Relaxed structures from a DFT study of interstitial Ta in InAs (F-43m)

They can include metastable forms and reference structures, such as a clean host or a free molecule. Learned potentials proposed many of the starting structures, and made any amorphous part.

A periodic cell (As27In27Ta, charge +2, net moment 1 μB), relaxed in HSE06:
55
Lattice="9.1235 0 -9.1235 0 9.1235 -9.1235 9.1235 9.1235 0" pbc="T T T"
As 13.713 13.661 -16.75
As 10.682 10.678 -16.698
As 16.724 16.747 -16.723
In 9.125 6.101 -15.217
As 10.643 7.583 -13.687
As 13.726 10.563 -13.737
As 7.636 10.68 -13.654
As 16.759 13.654 -13.72
As 13.695 16.715 -13.693
As 10.755 13.684 -13.563
In 6.221 6.104 -12.231
In 9.113 9.085 -12.186
In 12.174 11.88 -12.167
Ta 12.162 15.144 -12.164
As 13.591 13.659 -10.772
As 10.653 4.564 -10.651
As 16.694 10.687 -10.664
As 7.606 7.599 -10.627
As 13.684 7.593 -10.646
As 4.582 10.646 -10.626
As 10.602 10.569 -10.608
As 7.573 13.66 -10.614
As 10.609 16.724 -10.641
In 9.068 0.142 -9.056
In 6.102 3.078 -9.078
In 9.138 6.067 -9.136
In 15.207 6.109 -9.119
In 6.086 9.119 -9.118
In 12.184 9.092 -9.113
In 9.123 12.159 -9.124
In 2.968 6.119 -9.012
As 7.611 4.595 -7.593
As 4.578 7.592 -7.607
As 10.626 7.602 -7.607
As 7.606 10.635 -7.605
As 13.652 10.675 -7.623
As 10.622 13.657 -7.587
In 12.235 6.121 -6.215
In 6.14 0.137 -6.13
In 3.045 3.052 -6.061
In 9.115 3.069 -6.102
In 6.068 6.068 -6.069
In 3.021 9.078 -6.099
In 9.125 9.123 -6.081
In 6.086 12.157 -6.087
As 4.556 4.562 -4.553
As 7.596 7.606 -4.58
As 10.627 10.649 -4.575
In 3.036 0.102 -3.032
In 0.018 3.049 -3.03
In 6.067 3.047 -3.046
In 3.044 6.083 -3.041
In 8.982 6.113 -2.979
In 6.096 9.098 -3.017
In 3.04 3.05 -0.018

A periodic cell (As27In27Ta, charge +1), relaxed in HSE06:
55
Lattice="9.1235 0 -9.1235 0 9.1235 -9.1235 9.1235 9.1235 0" pbc="T T T"
In 9.078 9.241 -18.061
As 13.717 13.68 -16.706
As 10.667 10.73 -16.624
As 16.666 16.77 -16.631
In 9.109 6.11 -15.174
In 12.262 15.235 -15.239
As 13.795 10.437 -13.798
As 10.631 7.614 -13.667
As 16.755 13.639 -13.74
As 7.608 10.695 -13.593
As 10.821 13.594 -13.553
As 13.585 16.778 -13.555
In 6.227 6.102 -12.28
In 12.281 11.788 -12.238
In 9.101 3.046 -12.121
In 12.155 6.107 -12.147
In 9.124 9.116 -12.132
Ta 12.123 14.999 -12.032
In 9.081 15.272 -12.047
As 13.797 13.522 -10.943
As 10.494 17.056 -10.762
As 10.631 4.577 -10.638
As 7.589 7.596 -10.627
As 13.683 7.613 -10.624
As 10.649 10.604 -10.598
As 4.581 10.731 -10.604
As 16.708 10.664 -10.586
As 7.587 13.738 -10.582
In 11.868 15.212 -9.271
In 6.072 3.075 -9.058
In 12.143 3.091 -9.096
In 9.115 6.073 -9.108
In 15.191 6.134 -9.077
In 5.998 9.074 -9.134
In 12.158 9.084 -9.079
In 9.111 12.173 -9.121
As 4.434 7.494 -7.743
As 7.582 10.59 -7.663
As 7.577 4.604 -7.564
As 10.634 7.57 -7.562
As 13.627 10.68 -7.587
As 10.561 13.736 -7.604
In 3.029 9.025 -6.153
In 3.022 3.157 -6.114
In 6.002 6.141 -6.11
In 9.094 9.113 -6.088
In 6.104 12.116 -6.112
In 6.069 0.144 -6.029
In 9.067 3.088 -6.04
As 10.564 10.769 -4.676
As 4.546 4.604 -4.553
As 7.614 7.554 -4.582
In 2.954 0.322 -3.049
In 6.078 3.133 -3.007
In 6.167 9.07 -2.993

A periodic cell (As27In27Ta, charge -1), relaxed in HSE06:
55
Lattice="9.1235 0 -9.1235 0 9.1235 -9.1235 9.1235 9.1235 0" pbc="T T T"
As 13.795 13.637 -16.792
As 10.56 10.727 -16.698
As 16.753 16.812 -16.689
In 9.107 6.1 -15.195
In 12.143 9.217 -15.238
As 10.922 13.697 -13.794
As 10.634 7.663 -13.694
As 13.784 10.534 -13.667
As 7.603 10.724 -13.652
As 16.831 13.595 -13.704
As 13.726 16.631 -13.711
In 6.246 5.989 -12.198
In 12.145 6.134 -12.163
In 12.327 12.086 -12.196
In 9.143 9.183 -12.146
Ta 11.946 15.316 -12.058
In 9.688 14.211 -11.089
As 10.635 4.583 -10.652
As 7.596 7.644 -10.656
As 13.682 7.654 -10.652
As 13.693 13.786 -10.696
As 4.571 10.693 -10.595
As 10.613 10.763 -10.625
As 16.846 10.534 -10.549
As 7.387 13.481 -10.347
In 11.628 15.843 -9.275
In 12.147 9.189 -9.159
In 15.256 12.153 -9.182
In 9.466 17.971 -9.214
In 12.119 3.07 -9.086
In 9.11 6.107 -9.134
In 15.197 6.221 -9.052
In 6.044 9.109 -9.09
In 9.038 12.017 -8.831
As 4.43 7.626 -7.665
As 10.596 13.814 -7.684
As 7.523 4.648 -7.619
As 10.629 7.659 -7.635
As 13.649 10.721 -7.624
As 7.594 10.425 -7.417
In 12.232 6.081 -6.322
In 12.087 12.294 -6.161
In 6.111 0.114 -6.114
In 9.084 3.18 -6.076
In 6.001 6.203 -6.087
In 6.106 12.115 -6.054
In 9.121 8.907 -5.845
As 4.506 4.606 -4.587
As 10.702 10.668 -4.633
As 7.663 7.301 -4.385
In 3.159 0.104 -3.07
In 6.012 3.091 -3.065
In 6.247 9.044 -3.044
In 9.173 12.067 -2.999
As 10.049 7.787 -2.94

A periodic cell (As27In27Ta, charge -3, net moment 2 μB), relaxed in HSE06:
55
Lattice="9.1235 0 -9.1235 0 9.1235 -9.1235 9.1235 9.1235 0" pbc="T T T"
In 15.093 15.112 -18.216
As 10.426 10.362 -16.952
As 13.665 13.459 -16.761
As 16.55 16.64 -16.645
In 12.369 15.143 -15.248
In 9.483 12.043 -15.041
As 13.421 10.735 -13.792
As 16.777 13.56 -13.753
As 10.635 7.581 -13.719
As 7.605 10.622 -13.698
As 13.89 16.627 -13.626
In 11.357 12.444 -12.927
In 3.373 9.242 -12.26
In 14.96 9.366 -12.186
Ta 11.74 15.231 -12.222
In 9.079 9.072 -12.138
In 6.203 12.205 -12.144
In 15.311 14.997 -12.075
As 13.503 13.336 -11.085
As 10.617 10.751 -10.818
As 13.671 7.621 -10.653
As 10.68 4.494 -10.63
As 7.68 7.451 -10.578
As 4.773 10.65 -10.572
As 16.548 10.784 -10.602
As 7.635 13.689 -10.529
As 11.33 16.977 -10.387
In 12.149 9.264 -9.286
In 12.456 14.866 -9.172
In 2.952 11.933 -9.137
In 9.11 12.031 -9.097
In 6.077 3.387 -9.044
In 9.255 6.021 -8.98
In 6.189 9.001 -9.041
As 10.886 7.63 -7.668
As 13.685 10.728 -7.676
As 4.663 7.416 -7.576
As 10.651 13.652 -7.649
As 7.774 10.428 -7.465
As 7.807 4.504 -7.37
In 3.01 9.054 -6.267
In 6.039 0.088 -6.102
In 3.047 3.051 -6.084
In 6.114 11.965 -6.099
In 9.114 15.183 -6.113
In 6.267 6.098 -5.913
In 9.355 8.811 -5.879
As 10.02 6.047 -4.841
As 4.6 4.544 -4.533
As 10.732 10.613 -4.515
As 7.512 7.779 -4.308
In 3.041 6.077 -3.043
In 9.118 12.094 -2.997
In 8.927 6.732 -2.25
In 8.765 8.832 -0.27

A periodic cell (As27In27Ta, charge +5), relaxed in HSE06:
55
Lattice="9.1235 0 -9.1235 0 9.1235 -9.1235 9.1235 9.1235 0" pbc="T T T"
As 13.719 13.639 -16.771
As 10.726 10.612 -16.732
As 16.742 16.622 -16.748
As 10.674 7.56 -13.682
As 13.736 10.595 -13.741
As 16.764 13.644 -13.723
As 7.629 10.614 -13.628
As 10.733 13.741 -13.63
As 13.626 16.637 -13.624
In 6.346 6.111 -12.166
In 9.187 9.07 -12.183
In 12.189 11.918 -12.179
Ta 12.179 15.174 -12.18
As 10.662 4.538 -10.669
As 13.679 7.556 -10.682
As 16.727 10.61 -10.736
As 13.633 13.743 -10.732
As 10.732 16.63 -10.73
As 7.665 7.646 -10.588
As 10.629 10.602 -10.623
As 4.625 10.659 -10.604
As 7.593 13.633 -10.633
In 9.172 6.038 -9.167
In 12.189 9.063 -9.184
In 6.129 9.148 -9.099
In 9.147 12.163 -9.136
In 9.009 0.107 -9.014
In 6.212 2.901 -9.027
In 3.071 6.098 -8.893
As 10.597 7.639 -7.66
As 7.618 4.596 -7.617
As 4.643 7.636 -7.57
As 13.632 10.61 -7.63
As 7.623 10.683 -7.609
As 10.641 13.638 -7.587
In 12.177 6.106 -6.341
In 6.236 0.108 -6.231
In 9.031 2.906 -6.205
In 3.069 3.044 -6.069
In 6.065 6.033 -6.06
In 0.054 6.066 -6.059
In 3.047 9.062 -6.055
In 9.111 9.14 -6.119
In 6.093 12.169 -6.094
As 4.566 4.536 -4.565
As 7.578 7.628 -4.638
As 10.614 10.655 -4.621
In 6.07 3.048 -3.062
In 0.037 3.05 -3.05
In 3.051 6.039 -3.057
In 8.9 6.095 -3.058
In 6.052 9.059 -3.055
In 3.058 0.23 -3.049
In 6.058 6.064 -0.057
In 3.04 3.05 -0.041

A periodic cell (As27In27Ta, charge -2, net moment 1 μB), relaxed in HSE06:
55
Lattice="9.1235 0 -9.1235 0 9.1235 -9.1235 9.1235 9.1235 0" pbc="T T T"
As 10.479 10.331 -16.985
As 13.735 13.504 -16.785
As 16.564 16.661 -16.666
In 12.393 15.147 -15.297
In 18.216 15.195 -15.221
In 9.384 11.912 -15.096
As 13.458 10.69 -13.843
As 10.623 7.571 -13.708
As 7.54 10.543 -13.689
As 16.711 13.595 -13.733
As 13.744 16.722 -13.54
In 11.341 12.326 -13.098
Ta 11.925 15.153 -12.319
In 12.162 6.077 -12.159
In 14.971 9.365 -12.186
In 9.038 9.02 -12.123
In 3.386 9.437 -12.128
In 18.185 12.136 -12.096
In 6.265 12.26 -12.147
In 15.175 14.991 -12.1
As 13.282 13.222 -11.149
As 10.583 10.73 -10.851
As 13.665 7.635 -10.66
As 10.667 4.506 -10.625
As 7.608 7.389 -10.583
As 16.492 10.829 -10.582
As 7.751 13.75 -10.567
As 4.863 10.776 -10.472
As 11.47 16.836 -10.444
In 12.11 9.254 -9.298
In 3.457 5.68 -9.069
In 2.966 12.003 -9.104
In 9.147 12.043 -9.098
In 6.014 3.433 -9.02
In 9.221 5.999 -8.977
In 6.224 9.011 -9.021
As 10.851 7.612 -7.665
As 13.621 10.735 -7.686
As 10.66 13.664 -7.62
As 4.722 7.427 -7.539
As 7.817 10.449 -7.466
As 7.802 4.475 -7.348
In 3.012 9.01 -6.263
In 15.105 9.199 -6.173
In 6.131 11.963 -6.12
In 3.027 3.049 -6.042
In 6.298 6.079 -5.876
In 9.374 8.831 -5.867
As 10.066 5.95 -4.793
As 4.605 4.546 -4.516
As 10.694 10.642 -4.457
As 7.545 7.786 -4.305
In 9 6.835 -2.265
In 8.765 8.902 -0.277
In 6.024 6.009 -0.034

A periodic cell (As27In27Ta, net moment 1 μB), relaxed in HSE06:
55
Lattice="9.1235 0 -9.1235 0 9.1235 -9.1235 9.1235 9.1235 0" pbc="T T T"
As 13.803 13.611 -16.885
As 10.638 10.737 -16.645
As 16.709 16.787 -16.647
In 9.111 6.108 -15.167
In 12.148 9.149 -15.196
As 10.925 13.79 -13.836
As 13.578 16.622 -13.774
As 10.628 7.64 -13.66
As 13.796 10.522 -13.694
As 7.607 10.709 -13.668
As 16.775 13.61 -13.732
In 6.214 6.096 -12.307
In 12.229 12.037 -12.308
In 12.167 6.108 -12.155
In 9.114 9.163 -12.145
Ta 12.112 15.182 -11.899
In 9.593 14.334 -11.337
As 13.775 13.643 -10.84
As 10.631 4.571 -10.667
As 7.566 7.624 -10.674
As 13.7 7.657 -10.678
As 4.534 10.608 -10.657
As 10.624 10.726 -10.668
As 16.752 10.639 -10.581
As 7.408 13.481 -10.423
In 9.1 6.095 -9.165
In 12.157 9.185 -9.192
In 11.911 15.495 -9.184
In 6.121 3.066 -9.092
In 15.223 6.209 -9.118
In 6.015 9.085 -9.107
In 0.093 9.127 -9.038
In 9.079 12.051 -8.935
As 10.6 7.682 -7.699
As 7.553 4.668 -7.587
As 4.485 7.598 -7.583
As 13.631 10.714 -7.623
As 10.588 13.793 -7.635
As 7.594 10.471 -7.506
In 12.224 6.061 -6.469
In 6.042 0.113 -6.065
In 3.012 3.175 -6.125
In 6.084 12.117 -6.107
In 9.102 3.192 -6.049
In 6.145 6.264 -5.976
In 9.105 8.987 -5.927
As 10.668 10.695 -4.652
As 4.563 4.633 -4.585
As 7.879 7.36 -4.29
In 3.007 0.064 -3.071
In 5.99 3.037 -3.078
In 6.271 9.034 -3.059
In 9.148 12.104 -3.025
As 10.019 7.903 -2.159
In 3.009 3.027 -0.038

A periodic cell (As27In27Ta, charge +2, net moment 3 μB), relaxed in HSE06:
55
Lattice="9.1235 0 -9.1235 0 9.1235 -9.1235 9.1235 9.1235 0" pbc="T T T"
As 13.736 13.657 -16.755
As 10.703 10.663 -16.704
As 16.744 16.695 -16.743
As 10.658 7.569 -13.695
As 7.628 10.629 -13.671
As 13.739 10.561 -13.738
As 16.756 13.638 -13.712
As 13.745 16.751 -13.695
As 10.739 13.65 -13.647
In 6.231 6.097 -12.214
In 9.131 9.069 -12.188
In 12.183 11.911 -12.174
Ta 12.18 15.2 -12.174
As 10.666 4.548 -10.66
As 13.701 7.571 -10.66
As 16.736 10.629 -10.691
As 13.633 13.639 -10.712
As 10.608 16.747 -10.667
As 7.632 7.589 -10.618
As 4.595 10.644 -10.625
As 10.617 10.56 -10.623
As 7.604 13.631 -10.649
In 6.106 15.195 -9.155
In 6.148 3.019 -9.114
In 9.166 6.059 -9.135
In 6.102 9.111 -9.124
In 12.191 9.074 -9.136
In 9.137 12.137 -9.132
In 9.092 0.1 -9.047
In 3.001 6.091 -9.042
As 13.661 10.663 -7.657
As 7.62 4.576 -7.614
As 4.581 7.59 -7.624
As 10.652 7.592 -7.609
As 7.619 10.624 -7.613
As 10.627 13.655 -7.606
In 6.151 0.098 -6.187
In 12.244 6.099 -6.198
In 3.057 3.049 -6.093
In 9.1 3.02 -6.116
In 0.014 6.072 -6.083
In 6.067 6.055 -6.097
In 3.044 9.071 -6.095
In 9.134 9.107 -6.099
In 6.101 12.14 -6.099
As 4.569 4.544 -4.571
As 7.598 7.585 -4.613
As 10.639 10.647 -4.608
In 3.054 0.128 -3.054
In 6.08 3.025 -3.066
In 3.059 6.064 -3.053
In 0.036 3.034 -3.045
In 9.004 6.089 -3.023
In 6.103 9.072 -3.044
In 3.059 3.052 -0.017

A periodic cell (As27In27Ta, charge +4, net moment 1 μB), relaxed in DD-RSH-CAM:
55
Lattice="9.1235 0 -9.1235 0 9.1235 -9.1235 9.1235 9.1235 0" pbc="T T T"
As 13.727 13.633 -16.774
As 10.712 10.637 -16.728
As 16.743 16.658 -16.744
As 10.665 7.57 -13.69
As 13.736 10.581 -13.739
As 16.77 13.638 -13.724
As 13.66 16.626 -13.671
As 7.633 10.637 -13.647
As 10.741 13.702 -13.621
In 6.312 6.087 -12.175
In 9.156 9.074 -12.193
In 12.182 11.901 -12.176
Ta 12.182 15.183 -12.18
As 10.667 4.551 -10.669
As 13.692 7.57 -10.667
As 16.729 10.634 -10.71
As 13.622 13.69 -10.741
As 10.688 16.626 -10.705
As 7.646 7.628 -10.605
As 4.612 10.646 -10.622
As 10.62 10.582 -10.621
As 7.592 13.631 -10.635
In 9.161 6.045 -9.162
In 12.196 9.075 -9.157
In 6.179 2.97 -9.051
In 6.121 9.141 -9.11
In 9.143 12.154 -9.136
In 9.042 0.108 -9.032
In 3.064 6.09 -8.927
As 7.62 4.597 -7.613
As 4.628 7.629 -7.583
As 10.608 7.625 -7.65
As 13.648 10.632 -7.627
As 7.622 10.665 -7.61
As 10.64 13.639 -7.593
In 12.184 6.087 -6.321
In 6.206 0.108 -6.197
In 9.072 2.976 -6.168
In 3.067 3.045 -6.069
In 6.071 6.044 -6.07
In 0.041 6.073 -6.075
In 3.037 9.074 -6.076
In 9.122 9.133 -6.111
In 6.095 12.156 -6.092
As 4.565 4.549 -4.564
As 7.586 7.623 -4.627
As 10.628 10.646 -4.607
In 3.061 0.171 -3.054
In 6.07 3.042 -3.066
In 3.056 6.064 -3.054
In 8.923 6.083 -3.057
In 0.042 3.045 -3.043
In 6.078 9.075 -3.039
In 3.043 3.044 -0.044
In 6.078 6.072 -0.041

A periodic cell (As27In27Ta, charge +3), relaxed in DD-RSH-CAM:
55
Lattice="9.1235 0 -9.1235 0 9.1235 -9.1235 9.1235 9.1235 0" pbc="T T T"
As 13.728 13.637 -16.777
As 10.696 10.656 -16.725
As 16.746 16.699 -16.741
As 10.661 7.577 -13.693
As 13.738 10.569 -13.741
As 7.638 10.655 -13.666
As 16.773 13.641 -13.723
As 13.677 16.611 -13.698
As 10.768 13.688 -13.592
In 6.283 6.079 -12.182
In 9.136 9.083 -12.199
In 12.18 11.881 -12.176
Ta 12.18 15.178 -12.183
As 13.598 13.668 -10.772
As 10.669 4.555 -10.668
As 13.699 7.58 -10.66
As 16.73 10.653 -10.686
As 10.658 16.611 -10.689
As 7.635 7.616 -10.616
As 4.599 10.635 -10.638
As 10.617 10.569 -10.615
As 7.587 13.633 -10.635
In 9.153 6.047 -9.155
In 9.081 0.105 -9.063
In 6.15 3.022 -9.077
In 6.112 9.134 -9.119
In 12.206 9.084 -9.134
In 9.143 12.156 -9.135
In 3.056 6.081 -8.959
As 7.623 4.586 -7.612
As 4.615 7.616 -7.596
As 10.616 7.615 -7.641
As 13.669 10.649 -7.625
As 7.62 10.655 -7.611
As 10.641 13.642 -7.59
In 12.187 6.076 -6.297
In 6.176 0.104 -6.161
In 3.069 3.037 -6.071
In 9.103 3.025 -6.14
In 6.079 6.046 -6.083
In 0.028 6.085 -6.087
In 3.029 9.082 -6.096
In 9.127 9.128 -6.104
In 6.094 12.158 -6.09
As 4.566 4.554 -4.566
As 7.591 7.614 -4.617
As 10.638 10.638 -4.595
In 3.058 0.117 -3.055
In 6.073 3.034 -3.07
In 3.059 6.075 -3.053
In 8.943 6.073 -3.053
In 0.04 3.039 -3.04
In 6.1 9.088 -3.029
In 3.045 3.036 -0.042
In 6.095 6.087 -0.025

A periodic cell (As27In27Ta, charge +2, net moment 1 μB), relaxed in DD-RSH-CAM:
55
Lattice="9.1235 0 -9.1235 0 9.1235 -9.1235 9.1235 9.1235 0" pbc="T T T"
As 13.713 13.659 -16.75
As 10.682 10.679 -16.696
As 16.724 16.748 -16.723
In 9.125 6.099 -15.218
As 10.643 7.583 -13.687
As 13.727 10.56 -13.739
As 7.639 10.682 -13.654
As 16.759 13.653 -13.72
As 13.696 16.716 -13.694
As 10.754 13.683 -13.565
In 6.222 6.104 -12.228
In 9.112 9.083 -12.186
In 12.174 11.879 -12.167
Ta 12.162 15.147 -12.164
As 13.592 13.658 -10.77
As 10.654 4.564 -10.652
As 16.691 10.688 -10.663
As 7.606 7.6 -10.624
As 13.685 7.593 -10.646
As 4.583 10.646 -10.624
As 10.6 10.567 -10.606
As 7.572 13.658 -10.614
As 10.608 16.724 -10.64
In 9.071 0.141 -9.059
In 6.1 3.083 -9.079
In 9.138 6.066 -9.137
In 15.207 6.108 -9.119
In 6.087 9.12 -9.117
In 12.183 9.091 -9.112
In 9.123 12.159 -9.124
In 2.971 6.119 -9.011
As 7.612 4.596 -7.593
As 4.581 7.593 -7.607
As 10.623 7.603 -7.608
As 7.606 10.637 -7.604
As 13.651 10.676 -7.625
As 10.623 13.656 -7.587
In 12.232 6.121 -6.216
In 6.138 0.136 -6.128
In 3.046 3.052 -6.06
In 9.117 3.074 -6.101
In 6.068 6.067 -6.069
In 3.021 9.076 -6.1
In 9.124 9.123 -6.082
In 6.086 12.157 -6.087
As 4.556 4.562 -4.552
As 7.595 7.607 -4.583
As 10.627 10.649 -4.576
In 3.037 0.103 -3.032
In 0.018 3.048 -3.03
In 6.067 3.046 -3.047
In 3.044 6.084 -3.041
In 8.98 6.112 -2.982
In 6.097 9.097 -3.018
In 3.04 3.05 -0.019

A periodic cell (As27In27Ta, charge +1), relaxed in DD-RSH-CAM:
55
Lattice="9.1235 0 -9.1235 0 9.1235 -9.1235 9.1235 9.1235 0" pbc="T T T"
In 9.156 9.158 -18.139
As 10.671 10.705 -16.664
As 13.701 13.725 -16.68
As 16.699 16.756 -16.672
In 9.108 6.101 -15.186
In 12.238 15.244 -15.172
As 13.774 10.459 -13.79
As 10.623 7.612 -13.675
As 16.717 13.671 -13.731
As 7.598 10.673 -13.613
As 10.77 13.57 -13.505
As 13.537 16.848 -13.514
In 15.266 15.23 -12.278
In 12.152 6.112 -12.154
In 12.241 11.745 -12.187
In 9.074 3.093 -12.119
In 9.085 9.084 -12.138
Ta 12.172 14.947 -12.045
As 10.627 16.989 -10.851
As 13.726 13.48 -10.845
As 10.628 4.597 -10.634
As 7.553 7.571 -10.628
As 13.684 7.615 -10.634
As 10.609 10.55 -10.578
As 16.745 10.633 -10.601
As 4.592 10.785 -10.581
As 7.594 13.739 -10.593
In 11.94 15.244 -9.231
In 12.145 3.13 -9.074
In 9.112 6.09 -9.1
In 15.19 6.128 -9.088
In 6.006 9.097 -9.145
In 12.165 9.068 -9.063
In 9.107 12.169 -9.13
In 6.123 3.018 -9.035
As 4.473 7.521 -7.715
As 7.566 10.616 -7.657
As 7.594 4.59 -7.563
As 13.643 10.65 -7.572
As 10.57 13.741 -7.632
As 10.634 7.568 -7.537
In 9.085 3.058 -6.055
In 3.038 3.166 -6.142
In 6.026 6.123 -6.108
In 3.021 9.038 -6.148
In 9.097 9.14 -6.097
In 6.079 12.138 -6.105
In 6.078 0.066 -6.029
As 10.526 10.84 -4.702
As 4.547 4.608 -4.558
As 7.619 7.573 -4.594
In 2.967 0.445 -3.08
In 6.09 3.135 -3.026
In 9.071 6.148 -2.953
In 6.156 9.08 -3.006

A periodic cell (As27In27Ta, charge -1), relaxed in DD-RSH-CAM:
55
Lattice="9.1235 0 -9.1235 0 9.1235 -9.1235 9.1235 9.1235 0" pbc="T T T"
As 13.81 13.632 -16.81
As 10.542 10.726 -16.707
As 16.761 16.839 -16.695
In 9.11 6.11 -15.206
In 12.139 9.232 -15.241
As 10.936 13.697 -13.793
As 10.631 7.673 -13.699
As 13.794 10.527 -13.659
As 7.599 10.737 -13.659
As 16.841 13.596 -13.709
As 13.723 16.621 -13.723
In 6.254 5.987 -12.196
In 12.14 6.135 -12.168
In 3.159 9.215 -12.175
In 9.142 9.199 -12.153
In 12.35 12.087 -12.178
Ta 11.971 15.316 -12.078
In 9.726 14.169 -11.07
As 10.628 4.582 -10.656
As 7.595 7.658 -10.664
As 13.673 7.662 -10.656
As 13.689 13.812 -10.667
As 4.576 10.699 -10.594
As 10.6 10.789 -10.623
As 16.844 10.533 -10.547
As 7.389 13.488 -10.345
In 11.657 15.855 -9.294
In 12.126 9.194 -9.165
In 15.249 12.154 -9.186
In 9.472 17.969 -9.243
In 12.113 3.069 -9.087
In 9.099 6.109 -9.141
In 15.207 6.241 -9.059
In 6.046 9.115 -9.085
In 9.016 12.007 -8.803
As 4.435 7.63 -7.654
As 10.595 13.828 -7.716
As 7.515 4.651 -7.622
As 10.613 7.658 -7.634
As 13.636 10.724 -7.633
As 7.594 10.397 -7.382
In 12.234 6.075 -6.349
In 12.065 12.295 -6.177
In 6.1 0.125 -6.112
In 9.086 3.2 -6.074
In 6.001 6.198 -6.08
In 6.105 12.118 -6.051
In 9.12 8.869 -5.804
As 4.492 4.603 -4.597
As 10.708 10.654 -4.634
As 7.676 7.239 -4.338
In 6.011 3.107 -3.066
In 6.26 9.028 -3.044
In 9.176 12.056 -3.005
As 10.026 7.764 -2.923

A periodic cell (As27In27Ta, charge -3, net moment 2 μB), relaxed in DD-RSH-CAM:
55
Lattice="9.1235 0 -9.1235 0 9.1235 -9.1235 9.1235 9.1235 0" pbc="T T T"
As 10.427 10.353 -16.95
As 13.681 13.442 -16.768
As 16.528 16.641 -16.657
In 12.39 15.117 -15.242
In 9.45 12.017 -15.055
As 13.403 10.752 -13.793
As 16.779 13.556 -13.76
As 10.624 7.578 -13.719
As 7.584 10.596 -13.711
As 13.884 16.627 -13.589
In 11.311 12.45 -12.941
In 3.377 9.279 -12.242
In 14.952 9.392 -12.184
In 6.212 12.211 -12.156
Ta 11.768 15.241 -12.218
In 9.066 9.065 -12.133
In 15.321 14.97 -12.058
As 13.456 13.307 -11.141
As 10.61 10.752 -10.824
As 13.677 7.623 -10.666
As 10.683 4.491 -10.633
As 7.686 7.433 -10.564
As 4.799 10.664 -10.553
As 16.532 10.81 -10.583
As 7.659 13.688 -10.549
As 11.353 16.987 -10.365
In 12.159 9.276 -9.302
In 12.471 14.838 -9.176
In 15.092 5.973 -9.117
In 2.95 11.93 -9.136
In 9.104 12.018 -9.093
In 6.06 3.451 -9.046
In 9.283 6.024 -8.964
In 6.188 8.984 -9.032
As 10.93 7.63 -7.671
As 13.683 10.753 -7.692
As 10.639 13.661 -7.661
As 4.661 7.4 -7.567
As 7.79 10.403 -7.457
As 7.821 4.518 -7.352
In 3.011 9.046 -6.261
In 3.033 3.06 -6.09
In 15.118 9.2 -6.117
In 6.123 11.946 -6.097
In 9.101 15.194 -6.123
In 6.279 6.108 -5.891
In 9.379 8.791 -5.88
As 10.027 6.05 -4.83
As 4.596 4.544 -4.538
As 10.728 10.617 -4.512
As 7.514 7.805 -4.296
In 3.038 6.075 -3.047
In 9.111 12.091 -2.994
In 8.946 6.745 -2.247
In 8.761 8.848 -0.267

A periodic cell (As27In27Ta, charge +5), relaxed in DD-RSH-CAM:
55
Lattice="9.1235 0 -9.1235 0 9.1235 -9.1235 9.1235 9.1235 0" pbc="T T T"
As 13.719 13.638 -16.771
As 10.726 10.611 -16.731
As 16.742 16.62 -16.748
As 10.675 7.56 -13.682
As 13.737 10.594 -13.743
As 16.763 13.644 -13.723
As 7.629 10.614 -13.627
As 10.732 13.74 -13.632
As 13.628 16.64 -13.626
In 6.346 6.112 -12.164
In 9.187 9.069 -12.183
In 12.189 11.918 -12.179
Ta 12.179 15.176 -12.18
As 10.662 4.537 -10.67
As 13.679 7.555 -10.682
As 16.727 10.609 -10.737
As 13.636 13.742 -10.731
As 10.731 16.632 -10.728
As 7.666 7.649 -10.585
As 10.628 10.602 -10.622
As 4.627 10.659 -10.602
As 7.593 13.632 -10.633
In 9.172 6.036 -9.167
In 12.188 9.063 -9.184
In 6.131 9.15 -9.097
In 9.148 12.164 -9.136
In 9.015 0.101 -9.02
In 6.206 2.906 -9.033
In 3.072 6.098 -8.892
As 10.594 7.641 -7.662
As 7.618 4.596 -7.617
As 4.646 7.638 -7.569
As 13.632 10.609 -7.63
As 7.623 10.687 -7.609
As 10.641 13.637 -7.588
In 12.175 6.107 -6.341
In 6.23 0.102 -6.225
In 9.037 2.911 -6.2
In 3.07 3.043 -6.069
In 6.065 6.031 -6.06
In 0.054 6.066 -6.059
In 3.046 9.062 -6.055
In 9.11 9.141 -6.12
In 6.092 12.169 -6.094
As 4.565 4.535 -4.564
As 7.578 7.63 -4.64
As 10.612 10.655 -4.623
In 0.037 3.05 -3.05
In 6.07 3.047 -3.063
In 3.051 6.039 -3.057
In 8.899 6.095 -3.059
In 6.052 9.058 -3.055
In 3.058 0.232 -3.048
In 6.058 6.063 -0.058
In 3.04 3.05 -0.041

A periodic cell (As27In27Ta, charge -2, net moment 1 μB), relaxed in DD-RSH-CAM:
55
Lattice="9.1235 0 -9.1235 0 9.1235 -9.1235 9.1235 9.1235 0" pbc="T T T"
As 10.478 10.325 -16.988
As 13.759 13.48 -16.794
As 16.559 16.659 -16.681
In 12.422 15.118 -15.29
In 18.208 15.211 -15.212
In 9.352 11.901 -15.119
As 13.437 10.721 -13.837
As 10.625 7.585 -13.706
As 7.524 10.521 -13.708
As 16.701 13.602 -13.733
As 13.743 16.733 -13.526
In 11.293 12.355 -13.116
Ta 11.938 15.177 -12.299
In 14.958 9.39 -12.185
In 6.271 12.252 -12.162
In 9.033 9.025 -12.12
In 3.388 9.473 -12.121
In 18.171 12.142 -12.094
In 15.165 14.984 -12.081
As 13.235 13.2 -11.183
As 10.594 10.746 -10.867
As 13.668 7.633 -10.674
As 10.669 4.502 -10.625
As 7.616 7.378 -10.577
As 16.481 10.842 -10.567
As 7.765 13.729 -10.57
As 4.888 10.777 -10.452
As 11.473 16.854 -10.417
In 12.115 9.257 -9.314
In 3.464 5.662 -9.067
In 2.965 11.998 -9.104
In 9.156 12.022 -9.085
In 5.996 3.479 -9.033
In 9.239 6.004 -8.963
In 6.237 8.998 -9.01
As 10.894 7.602 -7.666
As 13.615 10.756 -7.707
As 10.645 13.678 -7.62
As 4.722 7.422 -7.533
As 7.848 10.416 -7.444
As 7.798 4.489 -7.343
In 3.02 9.017 -6.263
In 15.075 9.19 -6.199
In 6.152 11.939 -6.116
In 3.011 3.049 -6.049
In 6.301 6.088 -5.857
In 9.403 8.791 -5.854
As 10.073 5.962 -4.792
As 4.599 4.538 -4.522
As 10.679 10.645 -4.455
As 7.542 7.797 -4.283
In 3.034 6.073 -3.04
In 9.016 6.808 -2.265
In 8.774 8.905 -0.288
In 6.023 5.999 -0.053
